Computed properties of Ca2Au5Al2 (P4/mmm)

This crystal was built from Ca2Ag5Al2 (P4/mmm) by replacing Ag by Au.

We optimised the atoms and lattice with plane-wave r2SCAN in VASP, keeping the symmetry. We then ran the hybrid HSE06 (VASP) on the result. For comparison we relaxed it with the machine-learned potential PET-OMAD-S.

Computing times, on virtual CPUs of a shared Intel Xeon server
Method | k-points | One run
r2SCAN (VASP) | 6×6×3 | not given
r2SCAN (GPAW) | 6×6×3 | 3.8 min on 8 CPUs
rSCAN (VASP) | 6×6×3 | not given
HSE06 (VASP) | 8×8×4 | not given
PET-OMAD-S | n/a | under 1 s on 1 CPU
One run is the wall time to compute the 9-atom cell from scratch, at fixed geometry with those k-points, plus any analysis of its bands, orbitals and charges, which differs between methods. HSE06 (VASP) takes its exact exchange from every second k-point along each axis.

A machine-learned potential finds that this structure, once disturbed, distorts and gains at least 7 meV per atom. HSE06 tends to make a metal's bands too wide and its moments too large, so a GGA is often nearer to measurement. The density of states is a broadened average over interpolated bands, and can be 20% or more from the value at the Fermi level itself.

The crystal is tetragonal (P4/mmm). Its primitive cell in POSCAR format:
Ca2Au5Al2
1.0
4.591 0 0
0 4.591 0
0 0 8.6577
Al Ca Au
2 2 5
Direct
0.5 0.5 0.3475
0.5 0.5 0.6525
0 0 0
0 0 0.5
0.5 0.5 0
0 0.5 0.2263
0 0.5 0.7737
0.5 0 0.2263
0.5 0 0.7737

Property | Method and value
Formation energy (eV/atom) | r2SCAN gives −0.632, PET-OMAD-S gives −0.565
Volume per atom (Å³) | r2SCAN gives 20.28, PET-OMAD-S gives 19.85
Bulk modulus (GPa) | PET-OMAD-S gives 81
Density of states at E_F (states/eV per atom) | r2SCAN gives 0.39, HSE06 gives 0.27
Highest phonon at Γ (cm⁻¹) | PET-OMAD-S gives 340

It has no band gap in r2SCAN, and the states at the Fermi level are mainly Au p and Au d. It has none in HSE06 either. With 9×9×5 k-points in place of 6×6×3, r2SCAN gives a density of states at E_F of 0.33 states/eV per atom.

At 0 K, local-orbital LDA in the program SIESTA finds no imaginary vibration at the zone centre, though PET-OMAD-S finds a vibration that is very soft or unstable.